Crystal record: ZrTiNbN3 (Imm2)

The starting structure is that of TiN (Fm-3m), with 1/3 of the Ti replaced by Zr and 1/3 of the Ti replaced by Nb in one ordered arrangement.

The geometry is from PBE (Quantum ESPRESSO, 80 Ry cutoff) under symmetry constraints. Values from the machine-learned potential PET-OMAD-S follow a separate relaxation.

Computing times, on virtual CPUs of a shared server
Method | k-points | One run
PBE (Quantum ESPRESSO) | 12×12×12 | 4.1 min on 8 CPUs
PET-OMAD-S | n/a | under 1 s on 1 CPU
One run is the wall time to compute the 6-atom cell from scratch, at fixed geometry with those k-points, plus any analysis of its bands, orbitals and charges, which differs between methods.

The density of states is a broadened average over interpolated bands, and can be 20% or more from the value at the Fermi level itself.

data_ZrTiNbN3
_symmetry_space_group_name_H-M 'Imm2'
_symmetry_Int_Tables_number 44
_cell_length_a 3.121
_cell_length_b 4.432
_cell_length_c 9.435
_cell_angle_alpha 90
_cell_angle_beta 90
_cell_angle_gamma 90
loop_
_atom_site_label
_atom_site_fract_x
_atom_site_fract_y
_atom_site_fract_z
N1 0 0.5 0.0079
N2 0.5 0 0.1666
N3 0 0.5 0.325
Ti1 0 0 0.6719
Zr1 0 0 0.9978
Nb1 0 0 0.3308

At 0 K, PET-OMAD-S finds it unstable, with imaginary vibration in a supercell of 48 atoms (down to 147i cm⁻¹).

Formation energy (eV/atom): PBE gives −1.484, PET-OMAD-S gives −1.687
Volume per atom (Å³): PBE gives 10.88, PET-OMAD-S gives 10.56
Bulk modulus (GPa): PET-OMAD-S gives 262
Density of states at E_F (states/eV per atom): PBE gives 0.40

It has no band gap in PBE, and the states at the Fermi level are mainly Ti d and Nb d.